Computed properties of SrCa5Ga4As8 (C2)

SrCa5Ga4As8 was modelled from Ca3Ga2P4 (C2/c) by replacing P by As, then replacing 16.7% of the Ca by Sr in an ordered pattern.

Method
Structure relaxed by HSE06 in a DFT program. Relaxed separately: r2SCAN and the machine-learned potential PET-MAD-S 1.6.

Computing times, on virtual CPUs of a shared AMD EPYC server
Method | k-points | One run
HSE06 | 3×3×3 | 1.8 min on 4 CPUs
r2SCAN | 3×3×3 | 2.9 min on 1 CPU
r2SCAN+D3(BJ) | 3×3×3 | 74 s on 1 CPU
HISS | 3×3×3 | 2.3 min on 4 CPUs
PET-MAD-S 1.6 | n/a | under 1 s on 1 CPU
One run is the wall time to compute the 18-atom cell from scratch, at fixed geometry with those k-points, plus any analysis of its bands, orbitals and charges, which differs between methods. Semilocal runs correct the energies, forces and stresses of HSE06 and HISS for a coarse k-mesh, and a single run's time leaves them out.

The HSE06 k-mesh is coarse, which can put its gap about 0.05 eV off.

Properties
Property | HSE06 | r2SCAN | PET-MAD-S 1.6
Band gap (eV) | 1.21 | 0.96 | n/a
Formation energy (eV/atom) | −0.965 | −1.023 | −1.019
Volume per atom (Å³) | 24.94 | 24.80 | 24.81
Bulk modulus (GPa) | n/a | n/a | 49
Harmonic-mean electron mass (m_e) | n/a | 0.350 | n/a

In HSE06 the gap is indirect. PBEsol in a DFT program disagrees on the band gap, giving 0.50 eV. The hybrid HISS in a DFT program disagrees on the band gap, giving 1.52 eV.

Stability
At 0 K, HSE06 finds no imaginary vibration at the zone centre. Its HSE06 energy of mixing from Ca3Ga2As4 and Sr3Ga2As4 in the C2/c structure is +14 meV/atom.

Structure
The crystal is monoclinic, C2 (No. 5), with a = 13.135 Å, b = 10.200 Å, c = 6.703 Å, β = 91.4°. Its sites are As 4c (0.1150, 0.3300, 0.234), 4c (0.3897, 0.1726, 0.268), 4c (0.1543, 0.0897, 0.683), 4c (0.1587, 0.9080, 0.195); Sr 2a (0, 0.0978, 0); Ca 2b (0, 0.8977, 1/2), 4c (0.1204, 0.3746, 0.724), 4c (0.1237, 0.6258, 0.227); Ga 4c (0.2073, 0.1218, 0.340), 4c (0.2974, 0.3798, 0.157).